Relaxed structures: TiWB2

One point defect at a time was put into TiWB2: Ti-on-W antisite; B interstitial. The perfect cell has 32 atoms. Its lattice was held, and the atoms relaxed.

A neutral Ti-on-W antisite in TiWB2 (Pmc21), 32-atom cell, relaxed in r2SCAN:
32
Lattice="0 4.5038 5.9151 0 -4.5038 5.9151 6.1592 -4.5038 0" pbc="T T T"
B 1.54 -0.662 1.199
W 4.634 -2.815 2.067
Ti 0.006 -0.581 2.962
Ti 3.074 -0.581 2.962
B 3.077 -2.92 3.794
B 6.158 -2.926 3.797
B 1.54 -3.863 4.172
B 4.617 -3.862 4.174
B 1.54 0.639 4.167
W 4.622 -6.184 5.022
W 1.54 -1.682 5.014
W 4.617 -1.681 5.022
Ti 0.003 -3.919 5.905
Ti 3.077 -3.919 5.905
Ti 0 0.589 5.915
Ti 3.079 0.589 5.915
B 3.083 -6.088 6.75
B 6.156 -1.585 6.75
B 0.004 -1.581 6.754
B 3.076 -1.581 6.754
B 4.621 -5.14 7.13
B 1.54 -0.651 7.136
B 4.617 -0.637 7.13
Ti 1.54 -2.815 7.984
W 4.604 -2.815 7.982
W 1.54 1.683 7.974
Ti -0.001 -0.584 8.875
Ti 3.08 -0.584 8.875
B 3.081 -2.926 9.712
B 0.002 1.584 9.709
B 4.621 -3.862 10.089
W 1.54 -1.692 10.939

A neutral Ti-on-W antisite in TiWB2 (Pmc21), 32-atom cell, relaxed in PBEsol:
32
Lattice="0 4.4814 5.8902 0 -4.4814 5.8902 6.1354 -4.4814 0" pbc="T T T"
B 1.534 -0.654 1.196
W 4.614 -2.803 2.058
Ti 0.006 -0.577 2.947
Ti 3.062 -0.577 2.947
B 3.065 -2.905 3.779
B 6.135 -2.91 3.78
B 1.534 0.633 4.149
B 1.534 -3.851 4.157
B 4.599 -3.849 4.158
W 4.604 -6.152 5.001
W 1.534 -1.671 4.993
W 4.599 -1.671 5.001
Ti 0.003 -3.9 5.881
Ti 3.065 -3.9 5.881
Ti 0 0.585 5.889
Ti 3.067 0.585 5.889
B 3.071 -6.058 6.722
B 0.004 -1.575 6.726
B 3.063 -1.575 6.726
B 6.132 -1.577 6.722
B 4.604 -5.109 7.102
B 1.534 -0.643 7.106
B 4.599 -0.627 7.102
Ti 1.534 -2.803 7.949
W 4.589 -2.803 7.948
W 1.534 1.672 7.941
Ti 0 -0.582 8.835
Ti 3.068 -0.582 8.835
B 3.068 -2.91 9.67
B 0.003 1.577 9.669
B 4.604 -3.849 10.048
W 1.534 -1.681 10.893

A neutral Ti-on-W antisite in TiWB2 (Pmc21), 32-atom cell, relaxed in r2SCAN+SOC:
32
Lattice="0 4.5028 5.915 0 -4.5028 5.915 6.1581 -4.5028 0" pbc="T T T"
B 1.54 -0.662 1.199
W 4.633 -2.815 2.066
Ti 0.006 -0.581 2.961
Ti 3.073 -0.581 2.961
B 3.077 -2.919 3.794
B 6.157 -2.926 3.797
B 1.54 -3.862 4.172
B 4.617 -3.861 4.174
B 1.54 0.64 4.166
W 4.621 -6.183 5.022
W 1.54 -1.681 5.015
W 4.616 -1.68 5.022
Ti 0.003 -3.919 5.905
Ti 3.077 -3.919 5.905
Ti 0 0.588 5.914
Ti 3.079 0.588 5.914
B 3.082 -6.087 6.75
B 6.155 -1.585 6.75
B 0.004 -1.581 6.754
B 3.075 -1.581 6.754
B 4.62 -5.139 7.131
B 1.54 -0.651 7.136
B 4.617 -0.636 7.131
Ti 1.54 -2.815 7.983
W 4.604 -2.815 7.981
W 1.54 1.682 7.973
Ti -0.001 -0.583 8.874
Ti 3.08 -0.583 8.874
B 3.081 -2.926 9.712
B 0.002 1.584 9.709
B 4.62 -3.861 10.089
W 1.54 -1.691 10.939

A neutral B interstitial in TiWB2 (Pmc21), 32-atom cell, relaxed in r2SCAN:
33
Lattice="0 4.5038 5.9151 0 -4.5038 5.9151 6.1592 -4.5038 0" pbc="T T T"
B 1.515 -0.586 1.243
B 0 0.237 1.561
W 4.646 -2.827 2.084
Ti 3.073 -0.577 2.969
Ti 0 -0.669 3.237
B 3.097 -2.912 3.795
B 0 1.596 3.877
B 1.592 -3.85 4.119
B 4.616 -3.839 4.219
B 1.544 0.665 4.219
W 4.594 -6.196 5.05
W 1.565 -1.692 5.05
W 4.616 -1.642 5.022
Ti 0 -3.867 5.627
Ti 3.085 -3.899 5.917
Ti 3.074 0.605 5.917
Ti 0 0.608 5.964
B 0 -1.535 6.742
B 3.086 -6.07 6.758
B 3.073 -1.566 6.758
B 0 3.003 6.78
B 4.605 -5.131 7.138
B 1.554 -0.627 7.138
B 4.644 -0.586 7.158
W 1.513 -2.827 7.999
W 4.606 -2.8 7.966
W 1.553 1.704 7.966
Ti 0 -0.574 8.853
Ti 3.086 -0.577 8.884
B 0 1.579 9.63
B 3.062 -2.912 9.71
B 4.568 -3.85 10.034
W 1.543 -1.642 10.937

A neutral B interstitial in TiWB2 (Pmc21), 32-atom cell, relaxed in PBEsol:
33
Lattice="0 4.4814 5.8902 0 -4.4814 5.8902 6.1354 -4.4814 0" pbc="T T T"
B 1.513 -0.58 1.237
B 0 0.238 1.556
W 4.626 -2.811 2.076
Ti 3.061 -0.574 2.955
Ti 0 -0.668 3.225
B 3.084 -2.896 3.78
B 0 1.587 3.859
B 1.583 -3.837 4.103
B 4.596 -3.827 4.203
B 1.539 0.655 4.203
W 4.576 -6.163 5.028
W 1.559 -1.681 5.028
W 4.599 -1.633 5.001
Ti 0 -3.847 5.604
Ti 3.073 -3.879 5.891
Ti 0 0.603 5.936
Ti 3.063 0.602 5.891
B 3.073 -6.039 6.731
B 3.062 -1.558 6.731
B 0 -1.53 6.714
B 0 2.986 6.751
B 4.587 -5.098 7.109
B 1.548 -0.617 7.109
B 4.623 -0.58 7.128
W 4.588 -2.789 7.932
W 1.547 1.692 7.932
W 1.509 -2.811 7.966
Ti 0 -0.571 8.814
Ti 3.074 -0.574 8.846
B 0 1.572 9.59
B 3.052 -2.896 9.67
B 4.552 -3.837 9.993
W 1.537 -1.633 10.891

A neutral B interstitial in TiWB2 (Pmc21), 32-atom cell, relaxed in r2SCAN+SOC:
33
Lattice="0 4.5028 5.915 0 -4.5028 5.915 6.1581 -4.5028 0" pbc="T T T"
B 1.515 -0.586 1.243
B 0 0.237 1.561
W 4.646 -2.827 2.084
Ti 3.073 -0.576 2.969
Ti 0 -0.668 3.237
B 3.096 -2.911 3.794
B 0 1.597 3.877
B 1.591 -3.849 4.119
B 4.615 -3.838 4.219
B 1.544 0.665 4.219
W 4.593 -6.195 5.05
W 1.565 -1.692 5.05
W 4.615 -1.642 5.022
Ti 0 -3.867 5.627
Ti 3.084 -3.899 5.917
Ti 3.074 0.604 5.917
Ti 0 0.607 5.964
B 0 -1.535 6.743
B 3.086 -6.069 6.758
B 3.072 -1.566 6.758
B 0 3.003 6.78
B 4.604 -5.13 7.138
B 1.554 -0.627 7.138
B 4.643 -0.586 7.158
W 1.512 -2.827 7.999
W 4.606 -2.799 7.966
W 1.552 1.704 7.966
Ti 0 -0.573 8.853
Ti 3.085 -0.576 8.884
B 0 1.58 9.63
B 3.062 -2.911 9.709
B 4.567 -3.849 10.034
W 1.543 -1.642 10.937
